CdZnSiTe4 (Aem2)

CdZnSiTe4 was derived from CdZnSiTe4 (I-4; itself made from CdAl2Te4 by substitution) by rearranging the Zn and Cd atoms into a pattern of space group Aem2.

How was it computed?
Structure relaxed by PBEsol in the program VASP. Also run on that structure: the hybrid PBE0@PBE (GPAW). Relaxed separately: the machine-learned potential PET-OMat-S.

Computing times, on virtual CPUs of a shared server
Method | k-points | One run
PBEsol (VASP) | 4×4×3 | not given
GLLB-SC (GPAW) | 4×4×3 | 4.9 min on 2 CPUs
PBE0@PBE (GPAW) | 2×2×2 | 3 min on 4 CPUs
PET-OMat-S | n/a | under 1 s on 1 CPU
One run is the wall time to compute the 14-atom cell from scratch, at fixed geometry with those k-points, plus any analysis of its bands, orbitals and charges, which differs between methods.

Spin-orbit coupling is left out of the properties listed below, though the crystal holds Te.

Where are the atoms?
The crystal is orthorhombic, Aem2 (No. 39), with a = 8.879 Å, b = 8.804 Å, c = 11.198 Å. Its sites are Si 4c (0.243, 1/4, 0.7496); Zn 4a (0, 0, 0.4987); Cd 4b (1/2, 0, 0.4996); Te 4c (0.000, 1/4, 0.1306), 4c (0.500, 1/4, 0.1548), 8d (0.238, 0.002, 0.3584). Zn has 4 Te at 2.63 to 2.65 Å; Cd has 4 Te at 2.80 to 2.81 Å; Si has 4 Te at 2.52 to 2.54 Å.

What is known of its stability?
At 0 K, PET-OMat-S finds no imaginary vibration in a supercell of 56 atoms.

What does the calculation predict?
Band gap (eV): PBEsol gives 1.37, PBE0@PBE gives 2.73
Formation energy (eV/atom): PBEsol gives −0.213, PET-OMat-S gives −0.282
Volume per atom (Å³): PBEsol gives 31.26, PET-OMat-S gives 33.60
Bulk modulus (GPa): PET-OMat-S gives 25
Harmonic-mean electron mass (m_e): PBEsol gives 0.683
Harmonic-mean hole mass (m_e): PBEsol gives 0.30

In PBEsol the gap is indirect; the valence edge is mainly Te p; the conduction edge is mainly Te p and Si s.